Crystal record: TaNbC (Fmmm)

TaNbC was derived from TaNbSi (Fmmm) by replacing Si by C.

r2SCAN: meta-GGA DFT (our DFT code), gave the structure
HSE06: hybrid DFT (our DFT code), relaxed for itself
PBEsol: plane-wave DFT (our DFT code), relaxed for itself
HISS+SOC: hybrid DFT (our DFT code), relaxed for itself

Computing times, on virtual CPUs of a shared AMD EPYC server
Method | k-points | One run
r2SCAN (our DFT code) | 9×9×9 | 38 s on 1 CPU
r2SCAN (GPAW) | 9×9×9 | not given
PBEsol (our DFT code) | 9×9×9 | 24 s on 1 CPU
MS1 (VASP) | 9×9×9 | not given
r2SCAN+SOC (our DFT code) | 9×9×9 | 83 s on 1 CPU
HSE06 (our DFT code) | 7×7×7 | 49 s on 2 CPUs
HISS+SOC (our DFT code) | 7×7×7 | 2 min on 8 CPUs
PBEsol+DMFT (w2dynamics) | 8×8×8 | not given
One run is the wall time to compute the 6-atom cell from scratch, at fixed geometry with those k-points, plus any analysis of its bands, orbitals and charges, which differs between methods. DMFT's k-points and times are for primitive cells, which can have fewer atoms, and one run covers its bands and all the iterations of its loop.

The formation energy's elemental references include diamond-cubic C. HSE06 tends to make a metal's bands too wide and its moments too large, so a GGA is often nearer to measurement. HISS+SOC tends to make a metal's bands too wide and its moments too large, so a GGA is often nearer to measurement. HISS is a doubly range-separated hybrid on PBE, with exact exchange only at middle range. The density of states is a broadened average over interpolated bands, and can be 20% or more from the value at the Fermi level itself.

Formation energy (eV/atom): r2SCAN gives −0.215, HSE06 gives −0.229, PBEsol gives −0.215
Volume per atom (Å³): r2SCAN gives 12.97, HSE06 gives 12.83, PBEsol gives 12.71, HISS+SOC gives 12.74
Bulk modulus (GPa): HSE06 gives 283, PBEsol gives 277
Density of states at E_F (states/eV per atom): r2SCAN gives 0.45, HSE06 gives 0.38, PBEsol gives 0.46, HISS+SOC gives 0.31
Shear modulus (GPa): HSE06 gives 141, PBEsol gives 139
Debye temperature from elasticity (K): HSE06 gives 479, PBEsol gives 476
Highest phonon at Γ (cm⁻¹): r2SCAN gives 518, HSE06 gives 512, PBEsol gives 518, HISS+SOC gives 519

It has no band gap in r2SCAN, and the states at the Fermi level are mainly Nb d and Ta d. It has none in HSE06 or HISS+SOC either. Dynamical mean-field theory (PBEsol+DMFT in w2dynamics; U = 3 eV and J = 0.48 eV on Nb d) describes the paramagnet at 600 K. Such results depend on U and J. The paramagnet is a Fermi liquid. It has a mass enhancement of 1.0 and no large unscreened d moment.

At 0 K, r2SCAN finds no imaginary vibration at the zone centre, though HISS+SOC finds it unstable, with imaginary vibration at the zone centre (down to 101i cm⁻¹).

{"space_group": "Fmmm (No. 69)", "abc_angstrom": [5.103, 7.77, 7.851], "angles": [90, 90, 90], "sites": [["C", "8f", 0.25, 0.25, 0.25], ["Nb", "8h", 0, 0.3248, 0], ["Ta", "8i", 0, 0, 0.1752]]}